Relaxed structures: Sc4GeSe3

The Ge and Se atoms of Sc4GeSe3 were arranged in different patterns on the sites that they share. All patterns used one cell of 16 atoms with 8 of these sites, and the atoms and the lattice relaxed.

Sc4GeSe3 (Fmmm), relaxed in r2SCAN (VASP):
{"group": "Fmmm", "cell": {"a": 7.736, "b": 7.739, "c": 11.026}, "sites": [["Ge", "4a", 0, 0, 0], ["Sc", "8e", 0.25, 0.25, 0], ["Sc", "8i", 0, 0, 0.2397], ["Se", "4b", 0, 0, 0.5], ["Se", "8f", 0.25, 0.25, 0.25]]}

Sc4GeSe3 (Fmmm), relaxed in PBEsol (VASP):
{"group": "Fmmm", "cell": {"a": 7.644, "b": 7.649, "c": 10.865}, "sites": [["Ge", "4a", 0, 0, 0], ["Sc", "8e", 0.25, 0.25, 0], ["Sc", "8i", 0, 0, 0.2427], ["Se", "4b", 0, 0, 0.5], ["Se", "8f", 0.25, 0.25, 0.25]]}

Sc4GeSe3 (Cmmm), relaxed in r2SCAN (VASP):
{"group": "Cmmm", "cell": {"a": 7.789, "b": 10.993, "c": 3.871}, "sites": [["Ge", "2a", 0, 0, 0], ["Sc", "4h", 0.2377, 0, 0.5], ["Sc", "4i", 0, 0.2413, 0], ["Se", "2b", 0, 0.5, 0], ["Se", "4f", 0.25, 0.25, 0.5]]}

Sc4GeSe3 (Pmmm), relaxed in r2SCAN (VASP):
{"group": "Pmmm", "cell": {"a": 3.876, "b": 5.468, "c": 7.799}, "sites": [["Ge", "1a", 0, 0, 0], ["Sc", "1e", 0, 0.5, 0], ["Sc", "1g", 0, 0.5, 0.5], ["Sc", "2s", 0.5, 0, 0.2362], ["Se", "1c", 0, 0, 0.5], ["Se", "2t", 0.5, 0.5, 0.2535]]}

Sc4GeSe3 (Pmmm), relaxed in PBEsol (VASP):
{"group": "Pmmm", "cell": {"a": 3.827, "b": 5.403, "c": 7.692}, "sites": [["Ge", "1a", 0, 0, 0], ["Sc", "1e", 0, 0.5, 0], ["Sc", "1g", 0, 0.5, 0.5], ["Sc", "2s", 0.5, 0, 0.2398], ["Se", "1c", 0, 0, 0.5], ["Se", "2t", 0.5, 0.5, 0.2525]]}

Sc4GeSe3 (P2/c), relaxed in PBEsol (VASP):
{"group": "P2/c", "cell": {"a": 6.649, "b": 7.671, "c": 6.627, "beta": 109.44}, "sites": [["Ge", "2e", 0, 0.3766, 0.25], ["Sc", "4g", 0.2416, 0.3795, 0.0013], ["Sc", "4g", 0.2432, 0.1336, 0.4912], ["Se", "2e", 0, 0.1233, 0.75], ["Se", "2f", 0.5, 0.1215, 0.25], ["Se", "2f", 0.5, 0.3733, 0.75]]}
